Relaxed structures: CaMgZn2Al2

In CaMgZn2Al2, every Zn atom was replaced by Cu, Ag, Cd or Hg. Each began in the structure of CaMgZn2Al2, and the atoms and the lattice relaxed within its symmetry.

CaMgZn2Al2 (P-3m1), relaxed in r2SCAN (VASP):
{"group": "P-3m1", "cell": {"a": 4.407, "c": 7.06}, "sites": [["Al", "2d", "1/3", "2/3", 0.7103], ["Ca", "1a", 0, 0, 0], ["Mg", "1b", 0, 0, 0.5], ["Zn", "2d", "1/3", "2/3", 0.2874]]}

CaMgZn2Al2 (P-3m1), relaxed in PBEsol (VASP):
{"group": "P-3m1", "cell": {"a": 4.41, "c": 6.909}, "sites": [["Al", "2d", "1/3", "2/3", 0.7162], ["Ca", "1a", 0, 0, 0], ["Mg", "1b", 0, 0, 0.5], ["Zn", "2d", "1/3", "2/3", 0.2828]]}

CaMgCu2Al2 (P-3m1), relaxed in PBEsol (VASP):
{"group": "P-3m1", "cell": {"a": 4.299, "c": 6.907}, "sites": [["Al", "2d", "1/3", "2/3", 0.6979], ["Ca", "1a", 0, 0, 0], ["Cu", "2d", "1/3", "2/3", 0.3147], ["Mg", "1b", 0, 0, 0.5]]}

CaMgAg2Al2 (P-3m1), relaxed in PBEsol (VASP):
{"group": "P-3m1", "cell": {"a": 4.502, "c": 6.945}, "sites": [["Ag", "2d", "1/3", "2/3", 0.3014], ["Al", "2d", "1/3", "2/3", 0.7097], ["Ca", "1a", 0, 0, 0], ["Mg", "1b", 0, 0, 0.5]]}

CaMgCd2Al2 (P-3m1), relaxed in PBEsol (VASP):
{"group": "P-3m1", "cell": {"a": 4.659, "c": 6.911}, "sites": [["Al", "2d", "1/3", "2/3", 0.7377], ["Ca", "1a", 0, 0, 0], ["Cd", "2d", "1/3", "2/3", 0.2724], ["Mg", "1b", 0, 0, 0.5]]}

CaMgHg2Al2 (P-3m1), relaxed in PBEsol (VASP):
{"group": "P-3m1", "cell": {"a": 4.571, "c": 7.064}, "sites": [["Al", "2d", "1/3", "2/3", 0.7246], ["Ca", "1a", 0, 0, 0], ["Hg", "2d", "1/3", "2/3", 0.2714], ["Mg", "1b", 0, 0, 0.5]]}

CaMgCd2Al2 (P-3m1), held on the lattice of CaMgZn2Al2, relaxed in r2SCAN (VASP):
{"group": "P-3m1", "cell": {"a": 4.407, "c": 7.061}, "sites": [["Al", "2d", "1/3", "2/3", 0.7261], ["Ca", "1a", 0, 0, 0], ["Cd", "2d", "1/3", "2/3", 0.2828], ["Mg", "1b", 0, 0, 0.5]]}

CaMgCd2Al2 (P-3m1), held on the lattice of CaMgZn2Al2, relaxed in PBEsol (VASP):
{"group": "P-3m1", "cell": {"a": 4.41, "c": 6.909}, "sites": [["Al", "2d", "1/3", "2/3", 0.7354], ["Ca", "1a", 0, 0, 0], ["Cd", "2d", "1/3", "2/3", 0.2798], ["Mg", "1b", 0, 0, 0.5]]}
